Computed properties of LiAg2As (Fm-3m)

LiAg2As was modelled from LiAg2Sb (Fm-3m) by replacing Sb by As.

How was it computed?
GPAW relaxed the cell in PBEsol, with GPAW's PBE PAW data sets, plane waves to 550 eV, Gaussian smearing of 0.1 eV. A copy was also relaxed with the machine-learned potential SevenNet-l3i5.

Computing times, on virtual CPUs of a shared server
Method | k-points | One run
PBEsol (GPAW) | 10×10×10 | 32 s on 2 CPUs
MS2 (VASP) | 10×10×10 | not given
SevenNet-l3i5 | n/a | under 1 s on 1 CPU
One run is the wall time to compute the 4-atom cell from scratch, at fixed geometry with those k-points, plus any analysis of its bands, orbitals and charges, which differs between methods.

A machine-learned potential finds that this structure, once disturbed, distorts and gains at least 28 meV per atom. The density of states is a broadened average over interpolated bands, and can be 20% or more from the value at the Fermi level itself.

What does the calculation predict?
Formation energy (eV/atom): PBEsol gives −0.180, SevenNet-l3i5 gives −0.185
Volume per atom (Å³): PBEsol gives 16.29, SevenNet-l3i5 gives 17.29
Density of states at E_F (states/eV per atom): PBEsol gives 0.14

It has no band gap in PBEsol, and the states at the Fermi level are mainly As p and Ag d.

What is known of its stability?
At 0 K, SevenNet-l3i5 finds almost no stiffness against one strain.

Where are the atoms?
data_LiAg2As
_symmetry_space_group_name_H-M 'Fm-3m'
_symmetry_Int_Tables_number 225
_cell_length_a 6.388
_cell_length_b 6.388
_cell_length_c 6.388
_cell_angle_alpha 90
_cell_angle_beta 90
_cell_angle_gamma 90
loop_
_atom_site_label
_atom_site_fract_x
_atom_site_fract_y
_atom_site_fract_z
Li1 0 0 0.5
Ag1 0.25 0.25 0.25
As1 0 0 0